Magnetic moments of CaPrMn2O6 (Pmn21)

The starting structure is Materials Project mp-40630.

VASP relaxed the atoms and the lattice in PBE+U, with PBE PAW potentials (O, Ca_pv, Mn_pv, Pr_3), a 520 eV cutoff, Gaussian smearing of 0.05 eV, U = 3.9 eV on Mn d and 3×4×4 k-points along the computed cell's own vectors. r2SCAN was run once at that geometry, with no U, from the same starting spins. The spins are collinear and spin–orbit coupling is left out, so no moment has an orbital part. An atom's moment is the part within a sphere round it, so the atoms' moments needn't add up to the cell's. In a test, such moments on V to Ni lay typically 0.2 to 0.4 μB from measured ordered moments. In a test, a search of spin orders like the one below ended with antiparallel spins for three in four known antiferromagnets, and with parallel ones for seven in eight ferromagnets.

Computing times, on virtual CPUs of a shared Intel Xeon server
Method | k-points | Work | Runs | Total CPU time
PBE+U (VASP) | 3×4×4 | 1 cell of 20 atoms, relaxed | 6 | 97 min
r2SCAN (VASP) | 3×4×4 | 1 cell of 20 atoms, fixed geometry | 1 | 34 min
A total includes any relaxation, mostly from another method's geometry, and further runs for band edges, spin states, other properties or references, whose cells and meshes can differ.

The 4f electrons of Pr are frozen in the core, as in Pr³⁺, so no computed moment includes theirs. By Hund's rules the free ion has 3.2 μB, from spin and orbit together, and a crystal's field can lower that. In a metal, r2SCAN tends to overstate moments. The PBE+U formation energy is against the pure elements, each relaxed by the same method but with no U on Mn. It includes the fitted corrections of Wang et al. (2021) that the Materials Project uses: −0.687 eV for each O and −1.668 eV for each Mn. In a test on known compounds, such values lay typically 0.05 eV per atom from measured enthalpies, and over 0.18 in one case of ten. It doesn't show whether the crystal is stable against other compounds.

Property | Method and value
Net spin moment of the 20-atom cell, without the 4f electrons of Pr | PBE+U gives 14.00 μB, r2SCAN gives 14.00 μB
Formation energy | PBE+U gives −2.753 eV/atom
Volume | PBE+U gives 11.58 Å³ per atom

In PBE+U the state given has parallel spins, and no gap or one of under 0.1 eV. Its spins started with sizes of 5 μB on Mn. The crystal was first relaxed from a start with parallel spins, and two other patterns of signs were then tried at that geometry. The first state is the one given. The nearest other had antiparallel spins that cancel, and lay 53 meV per atom of Mn above it. An order that wasn't tried may lie lower. The relaxation kept the symmetry of the atoms and their starting spins. Any distortions of under 0.02 Å were then averaged out.

The crystal is orthorhombic, Pmn21 (No. 31), with a = 7.674 Å, b = 5.532 Å, c = 5.457 Å. These and the sites are of the conventional cell, and the computed one has 20 atoms.

Element | Site | Position | Spin moment in PBE+U, without the 4f electrons of Pr (μB) | Spin moment in r2SCAN, without the 4f electrons of Pr (μB)
O | 2a | 0, 0.7697, 0.5744 | −0.06 | 0.00
O | 4b | 0.2888, 0.0365, 0.7145 | −0.06 | 0.01
O | 4b | 0.2078, 0.4620, 0.2875 | −0.06 | 0.00
O | 2a | 0, 0.2674, 0.9203 | −0.07 | 0.00
Ca | 2a | 0, 0.2049, 0.4908 | 0.01 | 0.01
Mn | 4b | 0.2496, 0.2485, 0.0005 | 3.61 | 3.38
Pr | 2a | 0, 0.7093, 0.0094 | 0.02 | 0.01